Relaxed structures: CrTe2I

One point defect at a time was put into CrTe2I: Cr vacancy; I-on-Te antisite (next to 1 Cr and 2 Te). The perfect cell has 24 atoms. Its lattice was held, and the atoms relaxed.

CrTe2I (C2/m), spin-polarized, relaxed in rVV10:
{"group": "C2/m", "cell": {"a": 13.496, "b": 4.013, "c": 9.544, "beta": 101.41}, "sites": [["Cr", "4i", 0.1931, 0, 0.3288], ["I", "4i", 0.0441, 0.5, 0.2441], ["Te", "4i", 0.1691, 0, 0.6043], ["Te", "4i", 0.1816, 0, 0.034]]}

A neutral Cr vacancy in CrTe2I (C2/m), 24-atom cell, spin-polarized, relaxed in r2SCAN+D3(BJ) (doubtful):
23
Lattice="-6.7933 5.9221 0.254 6.7933 5.9221 -0.254 1.4955 0 -9.3574" pbc="T T T"
Te 3.942 7.901 -9.152
Te -2.851 5.917 -8.898
Te 3.931 3.948 -8.779
I 1.85 1.916 -7.2
I 1.85 5.98 -7.2
I 1.814 9.87 -7.086
Cr 3.666 7.889 -6.376
Cr -3.127 5.93 -6.122
Te 5.436 6.043 -5.782
Te -1.376 3.948 -5.572
Te -1.357 7.776 -5.528
Te 2.904 3.948 -3.763
Te 2.882 7.898 -3.803
Te -3.912 5.92 -3.549
Cr 4.607 5.896 -3.274
Cr -2.146 3.948 -2.987
Cr -2.187 7.922 -3.02
I -0.31 1.96 -2.314
I -0.31 5.936 -2.314
I -0.315 9.87 -2.272
Te 4.272 5.881 -0.479
Te -2.425 3.948 -0.217
Te -2.521 7.937 -0.225

A neutral Cr vacancy in CrTe2I (C2/m), 24-atom cell, spin-polarized, relaxed in rVV10:
23
Lattice="-6.7423 6.02 0.2731 6.7423 6.02 -0.2731 1.5081 0 -9.4242" pbc="T T T"
Te 3.911 8.025 -9.213
Te 3.886 4.013 -8.873
Te -2.832 6.022 -8.94
I 1.775 1.936 -7.211
I 1.775 6.091 -7.211
I 1.784 10.033 -7.138
Cr 3.658 7.991 -6.426
Cr -3.085 6.056 -6.153
Te 5.429 6.157 -5.838
Te -1.353 4.013 -5.606
Te -1.313 7.89 -5.565
Te 2.892 4.013 -3.814
Te 2.862 8.024 -3.834
Te -3.881 6.023 -3.561
Cr 4.583 5.979 -3.329
Cr -2.16 8.068 -3.056
Cr -2.11 4.013 -2.993
I -0.26 1.998 -2.305
I -0.26 6.029 -2.305
I -0.25 10.033 -2.326
Te 4.271 5.969 -0.511
Te -2.371 4.013 -0.213
Te -2.471 8.077 -0.238

A neutral I-on-Te antisite (next to 1 Cr and 2 Te) in CrTe2I (C2/m), 24-atom cell, spin-polarized, relaxed in r2SCAN+D3(BJ):
24
Lattice="-6.7933 5.9221 0.254 6.7933 5.9221 -0.254 1.4955 0 -9.3574" pbc="T T T"
Te 4.011 7.804 -9.213
I 3.58 3.948 -9.092
Te -2.782 6.014 -8.959
I 1.738 9.87 -7.12
I 1.545 1.898 -6.777
I 1.545 5.998 -6.777
Cr 3.383 3.948 -6.385
Cr 3.539 7.884 -6.412
Cr -3.254 5.934 -6.158
Te 5.228 5.868 -5.865
Te -1.509 3.948 -5.625
Te -1.566 7.95 -5.611
Te 3.02 7.916 -3.758
Te 3.028 3.948 -3.709
Te -3.773 5.903 -3.505
Cr 4.773 5.949 -3.19
Cr -2.011 3.948 -2.973
Cr -2.021 7.869 -2.936
I -0.107 2.005 -2.498
I -0.107 5.891 -2.498
I -0.162 9.87 -2.327
Te 4.545 6 -0.496
Te -2.449 3.948 -0.163
Te -2.248 7.818 -0.242

A neutral I-on-Te antisite (next to 1 Cr and 2 Te) in CrTe2I (C2/m), 24-atom cell, spin-polarized, relaxed in rVV10:
24
Lattice="-6.7423 6.02 0.2731 6.7423 6.02 -0.2731 1.5081 0 -9.4242" pbc="T T T"
Te 3.982 7.914 -9.274
I 3.468 4.013 -9.128
Te -2.76 6.132 -9.001
I 1.702 10.033 -7.166
I 1.495 1.917 -6.776
I 1.495 6.11 -6.776
Cr 3.519 8.007 -6.46
Cr 3.348 4.013 -6.434
Cr -3.223 6.039 -6.187
Te 5.212 5.957 -5.929
Te -1.481 4.013 -5.68
Te -1.531 8.09 -5.656
Te 3.003 8.049 -3.775
Te 3.01 4.013 -3.727
Te -3.739 5.998 -3.502
Cr 4.757 6.048 -3.213
Cr -1.963 4.013 -2.996
Cr -1.985 7.999 -2.94
I -0.038 2.042 -2.578
I -0.038 5.984 -2.578
I -0.096 10.033 -2.358
Te 4.549 6.079 -0.529
Te -2.194 7.968 -0.256
Te -2.393 4.013 -0.172
